Relaxed structures: Nb2CSe2

One point defect at a time was put into Nb2CSe2: Nb vacancy; C interstitial; Nb interstitial. The perfect cell has 35 atoms. Its lattice was held, and the atoms relaxed.

Nb2CSe2 (P-3m1), relaxed in r2SCAN+rVV10:
{"group": "P-3m1", "cell": {"a": 3.323, "c": 9.087}, "sites": [["C", "1a", 0, 0, 0], ["Nb", "2d", "1/3", "2/3", 0.8721], ["Se", "2d", "1/3", "2/3", 0.3244]]}

A neutral Nb vacancy in Nb2CSe2 (P-3m1), 35-atom cell, relaxed in r2SCAN+rVV10:
{"group": "P3", "cell": {"a": 8.792, "c": 9.087}, "sites": [["C", "1b", "1/3", "2/3", 0.0009], ["C", "3d", 0.046, 0.8071, 0.997], ["C", "3d", 0.4675, 0.086, 0.0051], ["Nb", "1a", 0, 0, 0.1276], ["Nb", "3d", 0.0929, 0.6145, 0.8718], ["Nb", "3d", 0.1575, 0.4286, 0.1318], ["Nb", "3d", 0.2441, 0.0536, 0.8689], ["Nb", "3d", 0.4396, 0.2876, 0.1214], ["Se", "1a", 0, 0, 0.6742], ["Se", "1c", "2/3", "1/3", 0.3218], ["Se", "3d", 0.0892, 0.6139, 0.3254], ["Se", "3d", 0.1463, 0.4256, 0.6753], ["Se", "3d", 0.2393, 0.0503, 0.3205], ["Se", "3d", 0.4441, 0.2902, 0.6838]]}

A neutral Nb vacancy in Nb2CSe2 (P-3m1), 35-atom cell, relaxed in rVV10:
{"group": "P3", "cell": {"a": 8.883, "c": 9.146}, "sites": [["C", "1b", "1/3", "2/3", 0.0008], ["C", "3d", 0.0455, 0.8066, 0.9973], ["C", "3d", 0.4679, 0.0868, 0.0044], ["Nb", "1a", 0, 0, 0.1281], ["Nb", "3d", 0.0935, 0.6141, 0.8721], ["Nb", "3d", 0.1576, 0.4293, 0.1317], ["Nb", "3d", 0.2421, 0.0514, 0.8702], ["Nb", "3d", 0.439, 0.2874, 0.1209], ["Se", "1a", 0, 0, 0.6708], ["Se", "1c", "2/3", "1/3", 0.324], ["Se", "3d", 0.0896, 0.6144, 0.3284], ["Se", "3d", 0.147, 0.4252, 0.6723], ["Se", "3d", 0.2394, 0.0503, 0.3237], ["Se", "3d", 0.4442, 0.2902, 0.6805]]}

A neutral C interstitial in Nb2CSe2 (P-3m1), 35-atom cell, relaxed in r2SCAN+rVV10:
{"group": "P-1", "cell": {"a": 8.792, "b": 8.792, "c": 9.087, "alpha": 90.0, "beta": 90.0, "gamma": 120.0}, "sites": [["C", "2i", 0.0112, 0.0549, 0.0558], ["C", "2i", 0.1443, 0.711, 0.9969], ["C", "2i", 0.2898, 0.4361, 0.0031], ["C", "2i", 0.4263, 0.1417, 0.0011], ["Nb", "2i", 0.0569, 0.2791, 0.1464], ["Nb", "2i", 0.0993, 0.4748, 0.8717], ["Nb", "2i", 0.1882, 0.9497, 0.1232], ["Nb", "2i", 0.2348, 0.1905, 0.8764], ["Nb", "2i", 0.3407, 0.6747, 0.1284], ["Nb", "2i", 0.3814, 0.9039, 0.8689], ["Nb", "2i", 0.4736, 0.3812, 0.13], ["Se", "2i", 0.0472, 0.2338, 0.6758], ["Se", "2i", 0.1022, 0.5019, 0.34], ["Se", "2i", 0.1933, 0.9491, 0.6713], ["Se", "2i", 0.2417, 0.1953, 0.3295], ["Se", "2i", 0.3354, 0.6641, 0.6748], ["Se", "2i", 0.3779, 0.91, 0.3237], ["Se", "2i", 0.4688, 0.3725, 0.677]]}

A neutral C interstitial in Nb2CSe2 (P-3m1), 35-atom cell, relaxed in rVV10:
{"group": "P-1", "cell": {"a": 8.883, "b": 8.883, "c": 9.146, "alpha": 90.0, "beta": 90.0, "gamma": 120.0}, "sites": [["C", "2i", 0.0113, 0.956, 0.9452], ["C", "2i", 0.1443, 0.4338, 0.0029], ["C", "2i", 0.2901, 0.8537, 0.9971], ["C", "2i", 0.4267, 0.285, 0.9987], ["Nb", "2i", 0.0571, 0.7776, 0.8542], ["Nb", "2i", 0.0994, 0.6241, 0.1287], ["Nb", "2i", 0.1899, 0.241, 0.8765], ["Nb", "2i", 0.2375, 0.0449, 0.1239], ["Nb", "2i", 0.3406, 0.6662, 0.8719], ["Nb", "2i", 0.382, 0.4782, 0.1311], ["Nb", "2i", 0.4743, 0.0925, 0.8697], ["Se", "2i", 0.0474, 0.8138, 0.3269], ["Se", "2i", 0.1021, 0.6014, 0.6573], ["Se", "2i", 0.193, 0.244, 0.3312], ["Se", "2i", 0.2414, 0.0464, 0.6678], ["Se", "2i", 0.3354, 0.6712, 0.3285], ["Se", "2i", 0.3783, 0.4685, 0.6729], ["Se", "2i", 0.4693, 0.0965, 0.3265]]}

A neutral Nb interstitial in Nb2CSe2 (P-3m1), 35-atom cell, relaxed in r2SCAN+rVV10:
{"group": "P-3", "cell": {"a": 8.792, "c": 9.087}, "sites": [["C", "1a", 0, 0, 0], ["C", "6g", 0.142, 0.4274, 0.9998], ["Nb", "1b", 0, 0, 0.5], ["Nb", "2d", "1/3", "2/3", 0.8718], ["Nb", "6g", 0.051, 0.8088, 0.8757], ["Nb", "6g", 0.0975, 0.6132, 0.1251], ["Se", "2d", "1/3", "2/3", 0.3242], ["Se", "6g", 0.0505, 0.8024, 0.3281], ["Se", "6g", 0.096, 0.6199, 0.6768]]}

A neutral Nb interstitial in Nb2CSe2 (P-3m1), 35-atom cell, relaxed in rVV10:
{"group": "P-3", "cell": {"a": 8.883, "c": 9.146}, "sites": [["C", "1a", 0, 0, 0], ["C", "6g", 0.1421, 0.4274, 0.9995], ["Nb", "1b", 0, 0, 0.5], ["Nb", "2d", "1/3", "2/3", 0.8715], ["Nb", "6g", 0.0508, 0.8085, 0.8756], ["Nb", "6g", 0.0976, 0.613, 0.1249], ["Se", "2d", "1/3", "2/3", 0.3272], ["Se", "6g", 0.0507, 0.8007, 0.3299], ["Se", "6g", 0.0959, 0.62, 0.6737]]}
